Relaxed structures: Ca3Pd4Sn2

Films of Ca3Pd4Sn2 with (010) faces were cut to different thicknesses. Each has the bulk's composition, and bare surfaces. Indices refer to the conventional cell of the ordered crystal (C2/m). The in-plane lattice was held at the bulk's, and all atoms relaxed.

The (010) surface of Ca3Pd4Sn2 (C2/m), 4.5 Å film, relaxed in r2SCAN:
18
Lattice="8.7831 -0.0064 0 -1.3911 10.2518 0 0 0 15.251" pbc="T T F"
Ca 3.276 3.108 6.213
Ca 4.116 7.137 6.213
Ca 0 0 6.289
Sn 6.61 3.227 6.558
Sn 0.782 7.018 6.558
Pd 0.408 3.652 6.942
Pd 6.984 6.593 6.942
Pd 3.054 0.272 7.362
Pd 4.338 9.973 7.362
Pd 5.034 4.847 7.889
Pd 2.358 5.398 7.889
Pd 7.679 1.467 8.309
Pd -0.287 8.778 8.309
Sn 1.477 1.892 8.694
Sn 5.915 8.353 8.694
Ca 4.811 2.011 9.038
Ca -0.696 5.126 8.962
Ca 2.581 8.234 9.038

The (010) surface of Ca3Pd4Sn2 (C2/m), 4.5 Å film, relaxed in PBEsol:
18
Lattice="8.7141 0.0167 0 -1.3534 10.1356 0 0 0 15.251" pbc="T T F"
Ca 0 0 6.135
Ca 3.223 3.151 6.278
Ca 4.138 7.001 6.278
Sn 6.574 3.31 6.612
Sn 0.787 6.842 6.612
Pd 0.399 3.728 7.046
Pd 6.962 6.424 7.046
Pd 3.056 0.292 7.2
Pd 4.305 9.86 7.2
Pd 4.982 4.792 8.051
Pd 2.379 5.36 8.051
Pd 7.638 1.357 8.205
Pd -0.278 8.796 8.205
Sn 1.463 1.775 8.639
Sn 5.898 8.378 8.639
Ca 4.814 1.933 8.973
Ca 2.547 8.219 8.973
Ca -0.677 5.068 9.116

The (010) surface of Ca3Pd4Sn2 (C2/m), 6.8 Å film, relaxed in r2SCAN:
27
Lattice="8.7831 -0.0064 0 -1.3911 10.2518 0 0 0 17.5021" pbc="T T F"
Sn 6.56 1.814 6.487
Pd 0.379 2.422 6.499
Pd 7.013 7.823 6.499
Sn 0.832 8.431 6.487
Ca 3.197 1.417 6.581
Ca 4.195 8.829 6.581
Pd 2.6 4.323 6.668
Ca -0.696 5.126 6.677
Pd 4.792 5.922 6.668
Ca 0 0 8.751
Pd 5.445 0.829 8.751
Pd 7.59 2.781 8.751
Sn 1.514 3.17 8.751
Ca 4.862 3.85 8.751
Ca 2.53 6.395 8.751
Sn 5.878 7.075 8.751
Pd -0.198 7.464 8.751
Pd 1.947 9.417 8.751
Pd 2.6 4.323 10.834
Ca -0.696 5.126 10.825
Pd 4.792 5.922 10.834
Ca 3.197 1.417 10.921
Ca 4.195 8.829 10.921
Sn 6.56 1.814 11.015
Pd 0.379 2.422 11.003
Pd 7.013 7.823 11.003
Sn 0.832 8.431 11.015

The (010) surface of Ca3Pd4Sn2 (C2/m), 6.8 Å film, relaxed in PBEsol:
27
Lattice="8.7141 0.0167 0 -1.3534 10.1356 0 0 0 17.5021" pbc="T T F"
Sn 6.543 1.782 6.493
Pd 0.405 2.373 6.517
Pd 6.956 7.779 6.517
Sn 0.818 8.37 6.493
Ca 3.199 1.421 6.582
Ca 4.161 8.731 6.582
Pd 2.595 4.284 6.676
Ca -0.677 5.068 6.687
Pd 4.765 5.868 6.676
Ca 0 0 8.751
Pd 5.41 0.826 8.751
Pd 7.535 2.776 8.751
Sn 1.511 3.148 8.751
Ca 4.828 3.815 8.751
Ca 2.533 6.338 8.751
Sn 5.85 7.004 8.751
Pd -0.174 7.376 8.751
Pd 1.951 9.326 8.751
Pd 2.595 4.284 10.826
Ca -0.677 5.068 10.815
Pd 4.765 5.868 10.826
Ca 3.199 1.421 10.92
Ca 4.161 8.731 10.92
Sn 6.543 1.782 11.009
Pd 0.405 2.373 10.986
Pd 6.956 7.779 10.986
Sn 0.818 8.37 11.009

The (010) surface of Ca3Pd4Sn2 (C2/m), 9.0 Å film, relaxed in r2SCAN:
36
Lattice="8.7831 -0.0064 0 -1.3911 10.2518 0 0 0 19.7531" pbc="T T F"
Sn 6.599 1.814 6.366
Sn 0.793 8.432 6.366
Ca 3.24 1.406 6.524
Ca 4.152 8.839 6.524
Pd 0.445 2.369 6.551
Pd 6.947 7.876 6.551
Pd 2.624 4.283 6.693
Ca -0.696 5.126 6.732
Pd 4.768 5.962 6.693
Ca 0 0 8.611
Pd 5.442 0.868 8.651
Pd 7.607 2.785 8.71
Pd -0.215 7.46 8.71
Pd 1.95 9.378 8.651
Sn 1.469 3.328 8.823
Ca 4.859 3.824 8.768
Ca 2.533 6.421 8.768
Sn 5.923 6.917 8.823
Sn 6.618 1.791 10.931
Sn 0.774 8.454 10.931
Ca 3.228 1.295 10.986
Pd 0.481 2.335 11.043
Pd 6.911 7.911 11.043
Ca 4.164 8.95 10.986
Pd 2.646 4.252 11.102
Ca -0.696 5.126 11.142
Pd 4.746 5.994 11.102
Ca 0 0 13.021
Pd 5.464 0.836 13.06
Pd 1.928 9.409 13.06
Pd 7.642 2.751 13.202
Ca 4.847 3.713 13.229
Ca 2.545 6.532 13.229
Pd -0.25 7.495 13.202
Sn 1.488 3.306 13.388
Sn 5.904 6.94 13.388

The (010) surface of Ca3Pd4Sn2 (C2/m), 9.0 Å film, relaxed in PBEsol:
36
Lattice="8.7141 0.0167 0 -1.3534 10.1356 0 0 0 19.7531" pbc="T T F"
Sn 6.579 1.784 6.381
Sn 0.782 8.368 6.381
Ca 3.235 1.417 6.541
Ca 4.126 8.736 6.541
Pd 0.465 2.337 6.572
Pd 6.895 7.815 6.572
Pd 2.606 4.261 6.714
Ca -0.677 5.068 6.744
Pd 4.755 5.892 6.714
Ca 0 0 8.627
Pd 5.409 0.86 8.651
Pd 7.554 2.781 8.714
Pd -0.193 7.371 8.714
Pd 1.952 9.292 8.651
Sn 1.471 3.294 8.834
Ca 4.823 3.792 8.777
Ca 2.538 6.36 8.777
Sn 5.889 6.858 8.834
Sn 6.566 1.791 10.919
Sn 0.795 8.362 10.919
Ca 3.214 1.292 10.976
Pd 0.484 2.303 11.039
Pd 6.877 7.849 11.039
Ca 4.146 8.86 10.976
Pd 2.629 4.225 11.102
Ca -0.677 5.068 11.126
Pd 4.732 5.928 11.102
Ca 0 0 13.009
Pd 5.432 0.824 13.039
Pd 1.929 9.328 13.039
Pd 7.572 2.748 13.181
Ca 4.802 3.668 13.212
Ca 2.558 6.485 13.212
Pd -0.211 7.405 13.181
Sn 1.459 3.3 13.372
Sn 5.902 6.852 13.372
